Magnetic moments of Ho2Co3Si5 (Ibam)

The starting structure is Materials Project mp-977345.

Method
VASP relaxed the atoms and the lattice in PBE, with PBE PAW potentials (Si, Co, Ho_3), a 520 eV cutoff, Gaussian smearing of 0.1 eV and 5×5×5 k-points along the computed cell's own vectors. The spins are collinear and spin–orbit coupling is left out, so no moment has an orbital part. An atom's moment is the part within a sphere round it, so the atoms' moments needn't add up to the cell's. In a test, a search of spin orders like the one below ended with antiparallel spins for three in four known antiferromagnets, and with parallel ones for seven in eight ferromagnets.

Computing times, on virtual CPUs of a shared server
Method | k-points | Work | Runs | Total CPU time
PBE (VASP) | 5×5×5 | 1 cell of 20 atoms, relaxed | 5 | 4.7 h
A total includes any relaxation, mostly from another method's geometry, and further runs for band edges, spin states, other properties or references, whose cells and meshes can differ.

The 4f electrons of Ho are frozen in the core, as in Ho³⁺, so no computed moment includes theirs. By Hund's rules the free ion has 10 μB, from spin and orbit together, and a crystal's field can lower that. The PBE formation energy is against the pure elements, each relaxed by the same method, and has no fitted corrections. In a test on known compounds, such values lay typically 0.05 eV per atom from measured enthalpies, and over 0.18 in one case of ten. It doesn't show whether the crystal is stable against other compounds.

Results
Property | Method and value
Net spin moment of the 20-atom cell, without the 4f electrons of Ho | PBE gives 0.57 μB
Formation energy | PBE gives −0.771 eV/atom
Volume | PBE gives 14.74 Å³ per atom

In PBE the state given has parallel spins, and no gap or one of under 0.1 eV. Its spins started with sizes of 2.5 μB on Co. The crystal was first relaxed from a start with parallel spins, and two other patterns of signs were then tried at that geometry. The first state is the one given. The nearest other had no atom with a moment of 0.1 μB or more, with a net moment of 0.00 μB for this cell, and lay 2 meV per atom of Co above it. So small a difference leaves the true order open. The relaxation kept the symmetry of the atoms and their starting spins. Any distortions of under 0.02 Å were then averaged out.

Structure
The crystal is orthorhombic, Ibam (No. 72), with a = 9.488 Å, b = 11.280 Å, c = 5.508 Å. These and the sites are of the conventional cell, and the computed one has 20 atoms.

Element | Site | Position | Spin moment in PBE, without the 4f electrons of Ho (μB)
Si | 8g | 0, 0.2244, 1/4 | 0.00
Si | 8j | 0.1598, 0.0996, 0 | 0.00
Si | 4b | 0, 1/2, 1/4 | 0.00
Co | 4a | 0, 0, 1/4 | 0.28
Co | 8j | 0.3932, 0.1387, 0 | 0.01
Ho | 8j | 0.2329, 0.3652, 0 | 0.00